Relaxed structures: AgCuZn2

In AgCuZn2, every Ag atom was replaced by Mg, Pd or Cd. Each began in the structure of AgCuZn2, and the atoms and the lattice relaxed within its symmetry.

AgCuZn2 (P4/mmm), relaxed in r2SCAN:
{"group": "P4/mmm", "cell": {"a": 2.964, "c": 6.357}, "sites": [["Ag", "1b", 0, 0, 0.5], ["Cu", "1a", 0, 0, 0], ["Zn", "2h", 0.5, 0.5, 0.2218]]}

AgCuZn2 (P4/mmm), relaxed in PBEsol:
{"group": "P4/mmm", "cell": {"a": 2.951, "c": 6.304}, "sites": [["Ag", "1b", 0, 0, 0.5], ["Cu", "1a", 0, 0, 0], ["Zn", "2h", 0.5, 0.5, 0.2234]]}

MgCuZn2 (P4/mmm), unstable to distortion according to a learned potential, relaxed in PBEsol:
{"group": "P4/mmm", "cell": {"a": 3.04, "c": 6.305}, "sites": [["Cu", "1a", 0, 0, 0], ["Mg", "1b", 0, 0, 0.5], ["Zn", "2h", 0.5, 0.5, 0.2118]]}

PdCuZn2 (P4/mmm), relaxed in PBEsol:
{"group": "P4/mmm", "cell": {"a": 2.984, "c": 5.861}, "sites": [["Cu", "1a", 0, 0, 0], ["Pd", "1b", 0, 0, 0.5], ["Zn", "2h", 0.5, 0.5, 0.238]]}

CdCuZn2 (P4/mmm), unstable to distortion according to a learned potential, relaxed in PBEsol:
{"group": "P4/mmm", "cell": {"a": 3.005, "c": 6.507}, "sites": [["Cd", "1b", 0, 0, 0.5], ["Cu", "1a", 0, 0, 0], ["Zn", "2h", 0.5, 0.5, 0.2091]]}

CdCuZn2 (P4/mmm), held on the lattice of AgCuZn2, relaxed in r2SCAN:
{"group": "P4/mmm", "cell": {"a": 2.965, "c": 6.351}, "sites": [["Cd", "1b", 0, 0, 0.5], ["Cu", "1a", 0, 0, 0], ["Zn", "2h", 0.5, 0.5, 0.211]]}

CdCuZn2 (P4/mmm), held on the lattice of AgCuZn2, relaxed in PBEsol:
{"group": "P4/mmm", "cell": {"a": 2.951, "c": 6.302}, "sites": [["Cd", "1b", 0, 0, 0.5], ["Cu", "1a", 0, 0, 0], ["Zn", "2h", 0.5, 0.5, 0.2123]]}
